Relaxed structures: Ba2ScTaO6

In Ba2ScTaO6, every Ba atom was replaced by Ca or Sr. Each began in the structure of Ba2ScTaO6, and the atoms and the lattice relaxed within its symmetry.

Sr2ScTaO6 (P4/mmm), held on the lattice of Ba2ScTaO6, relaxed in r2SCAN (VASP):
{"group": "P4/mmm", "cell": {"a": 4.108, "c": 8.335}, "sites": [["O", "2e", 0, 0.5, 0.5], ["O", "2f", 0, 0.5, 0], ["O", "2g", 0, 0, 0.2351], ["Sc", "1b", 0, 0, 0.5], ["Sr", "2h", 0.5, 0.5, 0.2799], ["Ta", "1a", 0, 0, 0]]}
